Relaxed structures: CsRbTiF6

In CsRbTiF6, every Ti atom was replaced by Zr, Sn or Hf. Each began in the structure of CsRbTiF6, and the atoms and the lattice relaxed within its symmetry.

CsRbSnF6 (P3m1), held on the lattice of CsRbTiF6, relaxed in PBEsol (Quantum ESPRESSO):
{"group": "P3m1", "cell": {"a": 6.041, "c": 4.914}, "sites": [["Cs", "1b", "1/3", "2/3", 0.3019], ["F", "3d", 0.157, 0.3141, 0.7764], ["F", "3d", 0.3174, 0.1587, 0.2236], ["Rb", "1c", "2/3", "1/3", 0.6959], ["Sn", "1a", 0, 0, 0.0021]]}
